Crystal record: B2NP (I-42d)

The starting structure is that of BN (F-43m), with 1/2 of the N replaced by P in one ordered arrangement.

Method
The geometry is from PBEsol (Quantum ESPRESSO, 40 Ry cutoff) under symmetry constraints. Single-point runs followed with the hybrid HSE06@PBE (GPAW).

Computing times, on virtual CPUs of a shared server
Method | k-points | One run
PBEsol (Quantum ESPRESSO) | 8×8×8 | not given
GLLB-SC (GPAW) | 8×8×8 | 2.7 min on 2 CPUs
HSE06@PBE (GPAW) | 5×5×5 | 4.4 min on 2 CPUs
One run is the wall time to compute the 8-atom cell from scratch, at fixed geometry with those k-points, plus any analysis of its bands, orbitals and charges, which differs between methods.

The formation energy's elemental references include orthorhombic P. A mobility here is the drift mobility that phonons alone allow, with no impurities, defects or alloy disorder; a Hall mobility can be 0.6 to 2 times that. It is from the Boltzmann equation at the PBEsol geometry, with bands fitted to a separate HSE06 run and spin–orbit coupling added. The phonons and couplings are PBE's, but their electric fields are screened by a lower permittivity, from a rule tuned to measured ones. In tests it was 0.7 to 1.1 times the highest measured mobility for the purest crystals (Si, Ge, GaAs and InP), and 0.5 to 3 times it for most others. A change of under about 10% can be numerical. For electrons, two kinds of valley lie so close in energy that HSE06's usual error could change the mobility greatly.

Structure
{"space_group": "I-42d (No. 122)", "abc_angstrom": [4.105, 4.105, 8.071], "angles": [90, 90, 90], "sites": [["B", "8d", 0.3134, 0.25, 0.125], ["N", "4b", 0, 0, 0.5], ["P", "4a", 0, 0, 0]]}

Properties
Method | Band gap (eV) | Formation energy (eV/atom) | Volume per atom (Å³) | Electron mobility at 300 K (mean over directions), in cm²/(V s)
PBEsol | 2.21 | −0.518 | 8.50 | 721
HSE06@PBE | 3.33 | n/a | n/a | n/a

In PBEsol the gap is direct; the valence edge is mainly P p, N p and B p; the conduction edge is mainly B p and P s. The machine-learned potential SevenNet-0 disagrees on the formation energy, giving −0.312 eV/atom.

Stability
At 0 K, PBEsol finds no imaginary vibration at the zone centre.